Relaxed structures: CaNiPI

Sheets with different numbers of (0001) layers were taken from layered CaNiPI, stacked as in the bulk. Indices refer to the conventional cell of the ordered crystal (R3m). Each sheet stands free in vacuum, and its atoms and in-plane lattice relaxed.

CaNiPI (R3m), spin-polarized, relaxed in PBE+D3(BJ) (VASP):
{"group": "R3m", "cell": {"a": 3.852, "c": 21.971}, "sites": [["Ca", "3a", 0, 0, 0.4817], ["I", "3a", 0, 0, 0.2426], ["Ni", "3a", 0, 0, 0.0506], ["P", "3a", 0, 0, 0.725]]}

A sheet of CaNiPI (R3m), 1 layer, relaxed in PBE+D3(BJ) (VASP):
4
Lattice="3.8571 0 0 -1.9286 3.3404 0 0 0 17.2035" pbc="T T F"
I 0 2.227 6.51
Ca 1.929 1.113 8.562
P 0 0 10.607
Ni 0 2.227 10.688

A sheet of CaNiPI (R3m), 2 layers, spin-polarized, relaxed in PBE+D3(BJ) (VASP):
8
Lattice="3.8548 0 0 -1.9274 3.3384 0 0 0 25.5351" pbc="T T F"
I 0 2.226 6.991
Ca 1.927 1.113 9.039
P 0 0 11.055
Ni 0 2.226 11.194
I 1.927 1.113 14.36
Ca 0 0 16.428
P 0 2.226 18.443
Ni 1.927 1.113 18.55

A sheet of CaNiPI (R3m), 3 layers, spin-polarized, relaxed in PBE+D3(BJ) (VASP):
12
Lattice="3.8547 0 0 -1.9273 3.3383 0 0 0 33.8667" pbc="T T F"
I 0 2.226 7.516
Ca 1.927 1.113 9.564
P 0 0 11.576
Ni 0 2.226 11.725
I 1.927 1.113 14.841
Ca 0 0 16.908
P 0 2.226 18.89
Ni 1.927 1.113 19.048
I 0 0 22.168
Ca 0 2.226 24.238
P 1.927 1.113 26.249
Ni 0 0 26.355
